Relaxed structures: AgInSe2

Films of AgInSe2 with (11-20) faces were cut to different thicknesses. Each has the bulk's composition, and bare surfaces. Indices refer to the conventional cell of the ordered crystal (P3m1). The in-plane lattice was held at the bulk's, and all atoms relaxed.

AgInSe2 (P3m1), relaxed in r2SCAN (VASP):
{"group": "P3m1", "cell": {"a": 4.316, "c": 7.04}, "sites": [["Ag", "1a", 0, 0, 0.9763], ["In", "1b", "1/3", "2/3", 0.5257], ["Se", "1a", 0, 0, 0.3687], ["Se", "1b", "1/3", "2/3", 0.8832]]}

The (11-20) surface of AgInSe2 (P3m1), 4.3 Å film, relaxed in r2SCAN (VASP):
8
Lattice="7.0403 0 0 0 7.4751 0 0 0 15.1444" pbc="T T F"
Se 0.885 3.783 5.99
Se 4.547 6.264 6.757
In 3.116 4.171 7.064
Ag 0.224 5.716 7.5
Ag 0.224 1.978 7.644
In 3.116 0.433 8.08
Se 4.547 2.526 8.387
Se 0.885 0.046 9.154

The (11-20) surface of AgInSe2 (P3m1), 4.3 Å film, relaxed in PBEsol (GPAW):
8
Lattice="6.9215 0 0 0 7.4207 0 0 0 15.1444" pbc="T T F"
Se 0.834 3.749 6.001
Se 4.512 6.22 6.759
In 3.057 4.152 7.088
Ag 0.221 5.667 7.502
Ag 0.221 1.957 7.643
In 3.057 0.442 8.057
Se 4.512 2.51 8.386
Se 0.834 0.039 9.143

The (11-20) surface of AgInSe2 (P3m1), 6.4 Å film, relaxed in r2SCAN (VASP):
12
Lattice="7.0403 0 0 0 7.4751 0 0 0 17.2888" pbc="T T F"
Se 0.887 3.426 6.096
Se 4.514 6.286 6.563
In 3.111 4.193 6.868
Ag 0.096 5.628 7.178
Se 0.873 0.149 8.644
In 3.432 0.059 8.644
Se 4.429 2.624 8.644
Ag 0.366 2.952 8.644
Ag 0.096 5.628 10.11
In 3.111 4.193 10.421
Se 4.514 6.286 10.726
Se 0.887 3.426 11.192

The (11-20) surface of AgInSe2 (P3m1), 8.6 Å film, relaxed in r2SCAN (VASP):
16
Lattice="7.0403 0 0 0 7.4751 0 0 0 19.4332" pbc="T T F"
Se 0.875 3.486 5.904
Se 4.556 6.192 6.732
In 2.996 4.179 6.975
Ag 0.186 5.527 7.316
Ag 0.277 2.779 8.377
In 3.399 0.074 8.616
Se 4.415 2.588 8.595
Se 0.841 0.094 8.711
Se 0.841 3.831 10.722
In 3.399 3.812 10.817
Se 4.415 6.325 10.839
Ag 0.277 6.516 11.056
Ag 0.186 1.79 12.117
In 2.996 0.441 12.458
Se 4.556 2.454 12.701
Se 0.875 7.223 13.529
